Relaxed structures: NbVC

In NbVC, a fraction x of the Nb atoms was replaced by W. Every composition used one cell of 9 atoms with 3 of these sites, and the atoms and the lattice relaxed.

NbVC (P3m1), relaxed in vdW-DF-cx (VASP):
{"group": "P3m1", "cell": {"a": 3.012, "c": 4.735}, "sites": [["C", "1a", 0, 0, 0.0187], ["Nb", "1b", "1/3", "2/3", 0.7378], ["V", "1c", "2/3", "1/3", 0.2435]]}

NbVC (P3m1), relaxed in TPSS (VASP):
{"group": "P3m1", "cell": {"a": 3.024, "c": 4.76}, "sites": [["C", "1a", 0, 0, 0.0196], ["Nb", "1b", "1/3", "2/3", 0.7371], ["V", "1c", "2/3", "1/3", 0.2433]]}

Nb2WV3C3 (R3), relaxed in PBEsol (Quantum ESPRESSO):
{"group": "R3", "cell": {"a": 5.171, "c": 13.96}, "sites": [["C", "9b", 0.0013, 0.67, 0.0052], ["Nb", "3a", 0, 0, 0.2454], ["Nb", "3a", 0, 0, 0.5787], ["V", "9b", 0.0064, 0.3378, 0.4144], ["W", "3a", 0, 0, 0.9171]]}

Nb2WV3C3 (R3), relaxed in vdW-DF-cx (VASP):
{"group": "R3", "cell": {"a": 5.19, "c": 13.994}, "sites": [["C", "9b", 0.0014, 0.6705, 0.0055], ["Nb", "3a", 0, 0, 0.2444], ["Nb", "3a", 0, 0, 0.5778], ["V", "9b", 0.0066, 0.338, 0.4149], ["W", "3a", 0, 0, 0.9166]]}

Nb2WV3C3 (R3), relaxed in TPSS (VASP):
{"group": "R3", "cell": {"a": 5.206, "c": 14.062}, "sites": [["C", "9b", 0.0015, 0.6712, 0.0057], ["Nb", "3a", 0, 0, 0.244], ["Nb", "3a", 0, 0, 0.5775], ["V", "9b", 0.0069, 0.338, 0.4149], ["W", "3a", 0, 0, 0.9169]]}

NbW2V3C3 (R3), relaxed in PBEsol (Quantum ESPRESSO):
{"group": "R3", "cell": {"a": 5.146, "c": 13.785}, "sites": [["C", "9b", 0.0025, 0.6684, 0.6713], ["Nb", "3a", 0, 0, 0.2443], ["V", "9b", 0.0015, 0.3382, 0.0815], ["W", "3a", 0, 0, 0.5818], ["W", "3a", 0, 0, 0.9154]]}

NbW2V3C3 (R3), relaxed in vdW-DF-cx (VASP):
{"group": "R3", "cell": {"a": 5.16, "c": 13.813}, "sites": [["C", "9b", 0.0009, 0.6646, 0.9952], ["Nb", "3a", 0, 0, 0.09], ["V", "9b", 0.0051, 0.335, 0.5846], ["W", "3a", 0, 0, 0.4186], ["W", "3a", 0, 0, 0.7522]]}

NbW2V3C3 (R3), relaxed in TPSS (VASP):
{"group": "R3", "cell": {"a": 5.173, "c": 13.867}, "sites": [["C", "9b", 0.001, 0.6641, 0.9952], ["Nb", "3a", 0, 0, 0.0905], ["V", "9b", 0.0053, 0.3352, 0.5845], ["W", "3a", 0, 0, 0.4184], ["W", "3a", 0, 0, 0.7519]]}

WVC (P3m1), relaxed in r2SCAN (VASP):
{"group": "P3m1", "cell": {"a": 2.972, "c": 4.567}, "sites": [["C", "1a", 0, 0, 0.012], ["V", "1c", "2/3", "1/3", 0.248], ["W", "1b", "1/3", "2/3", 0.74]]}

WVC (P3m1), relaxed in PBEsol (Quantum ESPRESSO):
{"group": "P3m1", "cell": {"a": 2.956, "c": 4.542}, "sites": [["C", "1a", 0, 0, 0.012], ["V", "1c", "2/3", "1/3", 0.2469], ["W", "1b", "1/3", "2/3", 0.7411]]}

WVC (P3m1), relaxed in vdW-DF-cx (VASP):
{"group": "P3m1", "cell": {"a": 2.962, "c": 4.55}, "sites": [["C", "1a", 0, 0, 0.9875], ["V", "1c", "2/3", "1/3", 0.7514], ["W", "1b", "1/3", "2/3", 0.2611]]}

WVC (P3m1), relaxed in TPSS (VASP):
{"group": "P3m1", "cell": {"a": 2.967, "c": 4.565}, "sites": [["C", "1a", 0, 0, 0.9879], ["V", "1c", "2/3", "1/3", 0.7513], ["W", "1b", "1/3", "2/3", 0.2609]]}
